Relaxed structures: Zr4AgZn

Films of Zr4AgZn were cut with (110) or (101) faces. Each has the bulk's composition, and bare surfaces. The in-plane lattice was held at the bulk's, and all atoms relaxed.

Zr4AgZn (P4/mmm), relaxed in r2SCAN+SOC:
{"group": "P4/mmm", "cell": {"a": 3.278, "c": 11.622}, "sites": [["Ag", "1a", 0, 0, 0], ["Zn", "1d", 0.5, 0.5, 0.5], ["Zr", "2g", 0, 0, 0.3491], ["Zr", "2h", 0.5, 0.5, 0.1677]]}

The (110) surface of Zr4AgZn (P4/mmm), 9.2 Å film, relaxed in r2SCAN+SOC:
24
Lattice="11.6217 0 0 0 4.6361 0 0 0 19.8864" pbc="T T F"
Zn 5.811 0 6.204
Zr 4.18 2.318 6.535
Zr 7.442 2.318 6.535
Zr 1.913 0 6.644
Zr 9.708 0 6.644
Ag 0 2.318 6.714
Zr 4.147 0 8.709
Zr 7.475 0 8.709
Zr 2.064 2.318 8.787
Zr 9.558 2.318 8.787
Ag 0 0 8.86
Zn 5.811 2.318 8.876
Zn 5.811 0 11.011
Ag 0 2.318 11.026
Zr 2.064 0 11.099
Zr 9.558 0 11.099
Zr 4.147 2.318 11.177
Zr 7.475 2.318 11.177
Ag 0 0 13.172
Zr 1.913 2.318 13.243
Zr 9.708 2.318 13.243
Zr 4.18 0 13.351
Zr 7.442 0 13.351
Zn 5.811 2.318 13.683

The (101) surface of Zr4AgZn (P4/mmm), 9.4 Å film, relaxed in r2SCAN:
18
Lattice="12.0808 0 0 0 3.2779 0 0 0 21.4275" pbc="T T F"
Zr 7.327 0 6.687
Zr 1.577 1.639 6.748
Zn 4.934 1.639 7.249
Ag 11.17 0 7.528
Zr 8.919 1.639 8.646
Zr 3.095 0 8.683
Zr 6.377 0 9.543
Zr 0.569 1.639 9.667
Ag 10.281 0 10.714
Zn 4.24 1.639 10.714
Zr 7.912 1.639 11.761
Zr 2.103 0 11.884
Zr 5.385 0 12.744
Zr 11.643 1.639 12.782
Ag 9.391 0 13.9
Zn 3.546 1.639 14.179
Zr 1.153 0 14.74
Zr 6.903 1.639 14.679

The (101) surface of Zr4AgZn (P4/mmm), 9.4 Å film, relaxed in PBEsol:
18
Lattice="11.8925 0 0 0 3.2463 0 0 0 21.4275" pbc="T T F"
Zr 7.245 0 6.743
Zr 1.529 1.623 6.813
Zn 4.842 1.623 7.239
Ag 10.979 0 7.571
Zr 3.055 0 8.707
Zr 8.778 1.623 8.688
Zr 6.247 0 9.535
Zr 0.563 1.623 9.687
Ag 10.12 0 10.714
Zn 4.174 1.623 10.714
Zr 7.785 1.623 11.74
Zr 2.101 0 11.893
Zr 5.293 0 12.721
Zr 11.462 1.623 12.739
Ag 9.262 0 13.857
Zn 3.506 1.623 14.189
Zr 6.819 1.623 14.615
Zr 1.103 0 14.685

The (101) surface of Zr4AgZn (P4/mmm), 9.4 Å film, relaxed in r2SCAN+SOC:
18
Lattice="12.0752 0 0 0 3.2782 0 0 0 21.4275" pbc="T T F"
Zr 7.324 0 6.686
Zr 1.574 1.639 6.747
Zn 4.933 1.639 7.246
Ag 11.165 0 7.529
Zr 8.915 1.639 8.646
Zr 3.095 0 8.681
Zr 6.372 0 9.543
Zr 0.568 1.639 9.667
Ag 10.276 0 10.714
Zn 4.238 1.639 10.714
Zr 7.908 1.639 11.761
Zr 2.104 0 11.884
Zr 5.381 0 12.747
Zr 11.637 1.639 12.781
Ag 9.387 0 13.899
Zn 3.543 1.639 14.182
Zr 1.152 0 14.741
Zr 6.902 1.639 14.681
